Crystal record: CdZnVO4 (P4322)

The starting structure is that of Zn2TiO4 (P4322), with Ti replaced by V, and the Zn on one of its sites replaced by Cd.

VASP relaxed the atoms and the lattice in PBE+U, with PBE PAW potentials (O, V_pv, Zn, Cd), a 520 eV cutoff, Gaussian smearing of 0.05 eV, U = 3.25 eV on V d and 4×4×3 k-points along the computed cell's own vectors. r2SCAN was run once at that geometry, with no U, from the same starting spins. The spins are collinear and spin–orbit coupling is left out, so no moment has an orbital part. An atom's moment is the part within a sphere round it, so the atoms' moments needn't add up to the cell's. In a test, such moments on V to Ni lay typically 0.2 to 0.4 μB from measured ordered moments. In a test, a search of spin orders like the one below ended with antiparallel spins for three in four known antiferromagnets, and with parallel ones for seven in eight ferromagnets.

Computing times, on virtual CPUs of a shared server
Method | k-points | Work | Runs | Total CPU time
PBE+U (VASP) | 4×4×3 | 1 cell of 28 atoms, relaxed | 4 | 3.8 h
r2SCAN (VASP) | 4×4×3 | 1 cell of 28 atoms, fixed geometry | 1 | 74 min
A total includes any relaxation, mostly from another method's geometry, and further runs for band edges, spin states, other properties or references, whose cells and meshes can differ.

The PBE+U formation energy is against the pure elements, each relaxed by the same method but with no U on V. It includes the fitted corrections of Wang et al. (2021) that the Materials Project uses: −0.687 eV for each O and −1.700 eV for each V. In a test on known compounds, such values lay typically 0.05 eV per atom from measured enthalpies, and over 0.18 in one case of ten. It doesn't show whether the crystal is stable against other compounds.

The crystal is tetragonal (P4322). Its 28-atom cell in JSON:
{"lattice_angstrom": [[6.2762, 0.0, 0.0], [0.0, 6.2762, 0.0], [0.0, 0.0, 8.6286]], "species": ["O", "O", "O", "O", "O", "O", "O", "O", "O", "O", "O", "O", "O", "O", "O", "O", "V", "V", "V", "V", "Zn", "Zn", "Zn", "Zn", "Cd", "Cd", "Cd", "Cd"], "fractional": [[0.5085, 0.7167, 0.728], [0.5085, 0.2833, 0.772], [0.7152, 0.97, 0.4787], [0.7152, 0.03, 0.0213], [0.7167, 0.5085, 0.522], [0.7167, 0.4915, 0.978], [0.97, 0.7152, 0.7713], [0.97, 0.2848, 0.7287], [0.03, 0.7152, 0.2287], [0.03, 0.2848, 0.2713], [0.2833, 0.5085, 0.478], [0.2833, 0.4915, 0.022], [0.2848, 0.97, 0.5213], [0.2848, 0.03, 0.9787], [0.4915, 0.7167, 0.272], [0.4915, 0.2833, 0.228], [0.2467, 0.5, 0.25], [0.5, 0.7533, 0.5], [0.5, 0.2467, 0.0], [0.7533, 0.5, 0.75], [0.2589, 0.2589, 0.625], [0.2589, 0.7412, 0.875], [0.7412, 0.2589, 0.375], [0.7412, 0.7412, 0.125], [0.0, 0.2538, 0.0], [0.0, 0.7462, 0.5], [0.2538, 0.0, 0.25], [0.7462, 0.0, 0.75]]}

Spin moments in μB, in the same order of atoms:
PBE+U: −0.02 −0.02 −0.02 −0.02 −0.02 −0.02 −0.02 −0.02 −0.02 −0.02 −0.02 −0.02 −0.02 −0.02 −0.02 −0.02 1.02 1.02 1.02 1.02 0.01 0.01 0.01 0.01 0.00 0.00 0.00 0.00
r2SCAN: −0.02 −0.02 −0.01 −0.01 −0.02 −0.02 −0.01 −0.01 −0.01 −0.01 −0.02 −0.02 −0.01 −0.01 −0.02 −0.02 1.00 1.00 1.00 1.00 0.01 0.01 0.01 0.01 0.00 0.00 0.00 0.00

Property | Method and value
Net spin moment of the 28-atom cell | PBE+U gives 4.00 μB, r2SCAN gives 4.00 μB
Formation energy | PBE+U gives −1.931 eV/atom
Volume | PBE+U gives 12.14 Å³ per atom

In PBE+U the state given has parallel spins, and a gap at the computed k-points. Its spins started with sizes of 3 μB on V. The crystal was first relaxed from a start with parallel spins, and two other patterns of signs were then tried at that geometry. The first state is the one given. The nearest other had antiparallel spins that don't cancel, with a net moment of 2.00 μB for this cell, and lay within 1 meV per atom of V of it, above or below. So small a difference leaves the true order open. The relaxation kept the symmetry of the atoms and their starting spins. Any distortions of under 0.02 Å were then averaged out.